Relaxed structures: Ta2NbV2N5

In Ta2NbV2N5, every Nb atom was replaced by Ti, Zr or Ru. Each began in the structure of Ta2NbV2N5, and the atoms and the lattice relaxed within its symmetry.

Ta2NbV2N5 (P3m1), relaxed in AM05 (VASP):
{"group": "P3m1", "cell": {"a": 2.856, "c": 13.829}, "sites": [["N", "1c", "2/3", "1/3", 0.2091], ["N", "1c", "2/3", "1/3", 0.3955], ["N", "1c", "2/3", "1/3", 0.6044], ["N", "1c", "2/3", "1/3", 0.7913], ["N", "1c", "2/3", "1/3", 0.9997], ["Nb", "1a", 0, 0, 0.1047], ["Ta", "1a", 0, 0, 0.4999], ["Ta", "1a", 0, 0, 0.8956], ["V", "1a", 0, 0, 0.3019], ["V", "1a", 0, 0, 0.6978]]}

Ta2NbV2N5 (P3m1), relaxed in TM (VASP):
{"group": "P3m1", "cell": {"a": 2.873, "c": 13.948}, "sites": [["N", "1c", "2/3", "1/3", 0.2091], ["N", "1c", "2/3", "1/3", 0.3961], ["N", "1c", "2/3", "1/3", 0.604], ["N", "1c", "2/3", "1/3", 0.7915], ["N", "1c", "2/3", "1/3", 0.9994], ["Nb", "1a", 0, 0, 0.1046], ["Ta", "1a", 0, 0, 0.5], ["Ta", "1a", 0, 0, 0.8955], ["V", "1a", 0, 0, 0.3023], ["V", "1a", 0, 0, 0.6976]]}

Ta2NbV2N5 (P3m1), relaxed in HSE06 (our DFT code):
{"group": "P3m1", "cell": {"a": 2.859, "c": 13.834}, "sites": [["N", "1c", "2/3", "1/3", 0.2095], ["N", "1c", "2/3", "1/3", 0.3952], ["N", "1c", "2/3", "1/3", 0.6047], ["N", "1c", "2/3", "1/3", 0.7909], ["N", "1c", "2/3", "1/3", 0.9998], ["Nb", "1a", 0, 0, 0.1047], ["Ta", "1a", 0, 0, 0.4999], ["Ta", "1a", 0, 0, 0.8955], ["V", "1a", 0, 0, 0.302], ["V", "1a", 0, 0, 0.6978]]}

Ta2TiV2N5 (P3m1), relaxed in r2SCAN (our DFT code):
{"group": "P3m1", "cell": {"a": 2.859, "c": 13.713}, "sites": [["N", "1c", "2/3", "1/3", 0.0038], ["N", "1c", "2/3", "1/3", 0.2047], ["N", "1c", "2/3", "1/3", 0.3932], ["N", "1c", "2/3", "1/3", 0.6044], ["N", "1c", "2/3", "1/3", 0.794], ["Ta", "1a", 0, 0, 0.4984], ["Ta", "1a", 0, 0, 0.9003], ["Ti", "1a", 0, 0, 0.1048], ["V", "1a", 0, 0, 0.2971], ["V", "1a", 0, 0, 0.6994]]}

Ta2TiV2N5 (P3m1), relaxed in PBEsol (our DFT code):
{"group": "P3m1", "cell": {"a": 2.842, "c": 13.651}, "sites": [["N", "1c", "2/3", "1/3", 0.0038], ["N", "1c", "2/3", "1/3", 0.205], ["N", "1c", "2/3", "1/3", 0.3928], ["N", "1c", "2/3", "1/3", 0.6047], ["N", "1c", "2/3", "1/3", 0.7937], ["Ta", "1a", 0, 0, 0.4984], ["Ta", "1a", 0, 0, 0.9003], ["Ti", "1a", 0, 0, 0.1048], ["V", "1a", 0, 0, 0.2971], ["V", "1a", 0, 0, 0.6994]]}

Ta2TiV2N5 (P3m1), relaxed in r2SCAN+SOC (our DFT code):
{"group": "P3m1", "cell": {"a": 2.858, "c": 13.711}, "sites": [["N", "1c", "2/3", "1/3", 0.0038], ["N", "1c", "2/3", "1/3", 0.2047], ["N", "1c", "2/3", "1/3", 0.3932], ["N", "1c", "2/3", "1/3", 0.6043], ["N", "1c", "2/3", "1/3", 0.794], ["Ta", "1a", 0, 0, 0.4984], ["Ta", "1a", 0, 0, 0.9003], ["Ti", "1a", 0, 0, 0.1048], ["V", "1a", 0, 0, 0.2971], ["V", "1a", 0, 0, 0.6994]]}

Ta2TiV2N5 (P3m1), relaxed in HSE06 (our DFT code):
{"group": "P3m1", "cell": {"a": 2.844, "c": 13.64}, "sites": [["N", "1c", "2/3", "1/3", 0.0044], ["N", "1c", "2/3", "1/3", 0.2049], ["N", "1c", "2/3", "1/3", 0.3924], ["N", "1c", "2/3", "1/3", 0.605], ["N", "1c", "2/3", "1/3", 0.7935], ["Ta", "1a", 0, 0, 0.4983], ["Ta", "1a", 0, 0, 0.9003], ["Ti", "1a", 0, 0, 0.105], ["V", "1a", 0, 0, 0.297], ["V", "1a", 0, 0, 0.6994]]}

Ta2ZrV2N5 (P3m1), relaxed in PBEsol (our DFT code):
{"group": "P3m1", "cell": {"a": 2.885, "c": 13.909}, "sites": [["N", "1c", "2/3", "1/3", 0.2156], ["N", "1c", "2/3", "1/3", 0.3983], ["N", "1c", "2/3", "1/3", 0.6041], ["N", "1c", "2/3", "1/3", 0.7897], ["N", "1c", "2/3", "1/3", 0.9927], ["Ta", "1a", 0, 0, 0.5007], ["Ta", "1a", 0, 0, 0.8934], ["V", "1a", 0, 0, 0.3039], ["V", "1a", 0, 0, 0.6972], ["Zr", "1a", 0, 0, 0.1044]]}

Ta2ZrV2N5 (P3m1), relaxed in AM05 (VASP):
{"group": "P3m1", "cell": {"a": 2.883, "c": 13.899}, "sites": [["N", "1c", "2/3", "1/3", 0.2155], ["N", "1c", "2/3", "1/3", 0.3983], ["N", "1c", "2/3", "1/3", 0.6041], ["N", "1c", "2/3", "1/3", 0.7897], ["N", "1c", "2/3", "1/3", 0.9927], ["Ta", "1a", 0, 0, 0.5007], ["Ta", "1a", 0, 0, 0.8934], ["V", "1a", 0, 0, 0.304], ["V", "1a", 0, 0, 0.6972], ["Zr", "1a", 0, 0, 0.1044]]}

Ta2ZrV2N5 (P3m1), relaxed in TM (VASP):
{"group": "P3m1", "cell": {"a": 2.901, "c": 14.015}, "sites": [["N", "1c", "2/3", "1/3", 0.2151], ["N", "1c", "2/3", "1/3", 0.3986], ["N", "1c", "2/3", "1/3", 0.6038], ["N", "1c", "2/3", "1/3", 0.7901], ["N", "1c", "2/3", "1/3", 0.9928], ["Ta", "1a", 0, 0, 0.5007], ["Ta", "1a", 0, 0, 0.8935], ["V", "1a", 0, 0, 0.304], ["V", "1a", 0, 0, 0.6971], ["Zr", "1a", 0, 0, 0.1043]]}

Ta2ZrV2N5 (P3m1), relaxed in r2SCAN+SOC (our DFT code):
{"group": "P3m1", "cell": {"a": 2.902, "c": 13.977}, "sites": [["N", "1c", "2/3", "1/3", 0.2155], ["N", "1c", "2/3", "1/3", 0.3988], ["N", "1c", "2/3", "1/3", 0.6038], ["N", "1c", "2/3", "1/3", 0.79], ["N", "1c", "2/3", "1/3", 0.9923], ["Ta", "1a", 0, 0, 0.5008], ["Ta", "1a", 0, 0, 0.8933], ["V", "1a", 0, 0, 0.304], ["V", "1a", 0, 0, 0.6972], ["Zr", "1a", 0, 0, 0.1044]]}

Ta2ZrV2N5 (P3m1), relaxed in HSE06 (our DFT code):
{"group": "P3m1", "cell": {"a": 2.888, "c": 13.896}, "sites": [["N", "1c", "2/3", "1/3", 0.2154], ["N", "1c", "2/3", "1/3", 0.3977], ["N", "1c", "2/3", "1/3", 0.6044], ["N", "1c", "2/3", "1/3", 0.7895], ["N", "1c", "2/3", "1/3", 0.9933], ["Ta", "1a", 0, 0, 0.5006], ["Ta", "1a", 0, 0, 0.8935], ["V", "1a", 0, 0, 0.3037], ["V", "1a", 0, 0, 0.6972], ["Zr", "1a", 0, 0, 0.1046]]}

Ta2RuV2N5 (P3m1), unstable to distortion according to a learned potential, relaxed in PBEsol (our DFT code):
{"group": "P3m1", "cell": {"a": 2.845, "c": 13.781}, "sites": [["N", "1c", "2/3", "1/3", 0.2169], ["N", "1c", "2/3", "1/3", 0.396], ["N", "1c", "2/3", "1/3", 0.6045], ["N", "1c", "2/3", "1/3", 0.7908], ["N", "1c", "2/3", "1/3", 0.9916], ["Ru", "1a", 0, 0, 0.1062], ["Ta", "1a", 0, 0, 0.4992], ["Ta", "1a", 0, 0, 0.8986], ["V", "1a", 0, 0, 0.2976], ["V", "1a", 0, 0, 0.6985]]}

Ta2RuV2N5 (P3m1), unstable to distortion according to a learned potential, relaxed in r2SCAN+SOC (our DFT code):
{"group": "P3m1", "cell": {"a": 2.862, "c": 13.855}, "sites": [["N", "1c", "2/3", "1/3", 0.2181], ["N", "1c", "2/3", "1/3", 0.3968], ["N", "1c", "2/3", "1/3", 0.6042], ["N", "1c", "2/3", "1/3", 0.791], ["N", "1c", "2/3", "1/3", 0.9898], ["Ru", "1a", 0, 0, 0.1064], ["Ta", "1a", 0, 0, 0.4993], ["Ta", "1a", 0, 0, 0.8983], ["V", "1a", 0, 0, 0.2977], ["V", "1a", 0, 0, 0.6984]]}

Ta2RuV2N5 (P3m1), unstable to distortion according to a learned potential, relaxed in HSE06 (our DFT code):
{"group": "P3m1", "cell": {"a": 2.845, "c": 13.803}, "sites": [["N", "1c", "2/3", "1/3", 0.2199], ["N", "1c", "2/3", "1/3", 0.3963], ["N", "1c", "2/3", "1/3", 0.6048], ["N", "1c", "2/3", "1/3", 0.7901], ["N", "1c", "2/3", "1/3", 0.9887], ["Ru", "1a", 0, 0, 0.1064], ["Ta", "1a", 0, 0, 0.4994], ["Ta", "1a", 0, 0, 0.8981], ["V", "1a", 0, 0, 0.298], ["V", "1a", 0, 0, 0.6982]]}

Ta2ZrV2N5 (P3m1), held on the lattice of Ta2NbV2N5, relaxed in r2SCAN (our DFT code):
{"group": "P3m1", "cell": {"a": 2.874, "c": 13.913}, "sites": [["N", "1c", "2/3", "1/3", 0.2157], ["N", "1c", "2/3", "1/3", 0.3983], ["N", "1c", "2/3", "1/3", 0.6041], ["N", "1c", "2/3", "1/3", 0.7896], ["N", "1c", "2/3", "1/3", 0.9926], ["Ta", "1a", 0, 0, 0.5007], ["Ta", "1a", 0, 0, 0.8933], ["V", "1a", 0, 0, 0.304], ["V", "1a", 0, 0, 0.6972], ["Zr", "1a", 0, 0, 0.1044]]}

Ta2ZrV2N5 (P3m1), held on the lattice of Ta2NbV2N5, relaxed in PBEsol (our DFT code):
{"group": "P3m1", "cell": {"a": 2.859, "c": 13.842}, "sites": [["N", "1c", "2/3", "1/3", 0.2157], ["N", "1c", "2/3", "1/3", 0.3979], ["N", "1c", "2/3", "1/3", 0.6045], ["N", "1c", "2/3", "1/3", 0.7894], ["N", "1c", "2/3", "1/3", 0.9929], ["Ta", "1a", 0, 0, 0.5007], ["Ta", "1a", 0, 0, 0.8934], ["V", "1a", 0, 0, 0.304], ["V", "1a", 0, 0, 0.6972], ["Zr", "1a", 0, 0, 0.1045]]}

Ta2ZrV2N5 (P3m1), held on the lattice of Ta2NbV2N5, relaxed in r2SCAN+SOC (our DFT code):
{"group": "P3m1", "cell": {"a": 2.874, "c": 13.911}, "sites": [["N", "1c", "2/3", "1/3", 0.2157], ["N", "1c", "2/3", "1/3", 0.3983], ["N", "1c", "2/3", "1/3", 0.6041], ["N", "1c", "2/3", "1/3", 0.7896], ["N", "1c", "2/3", "1/3", 0.9926], ["Ta", "1a", 0, 0, 0.5008], ["Ta", "1a", 0, 0, 0.8933], ["V", "1a", 0, 0, 0.304], ["V", "1a", 0, 0, 0.6972], ["Zr", "1a", 0, 0, 0.1044]]}

Ta2ZrV2N5 (P3m1), held on the lattice of Ta2NbV2N5, relaxed in HSE06 (our DFT code):
{"group": "P3m1", "cell": {"a": 2.858, "c": 13.835}, "sites": [["N", "1c", "2/3", "1/3", 0.2155], ["N", "1c", "2/3", "1/3", 0.3973], ["N", "1c", "2/3", "1/3", 0.6047], ["N", "1c", "2/3", "1/3", 0.7892], ["N", "1c", "2/3", "1/3", 0.9936], ["Ta", "1a", 0, 0, 0.5006], ["Ta", "1a", 0, 0, 0.8935], ["V", "1a", 0, 0, 0.3038], ["V", "1a", 0, 0, 0.6972], ["Zr", "1a", 0, 0, 0.1046]]}
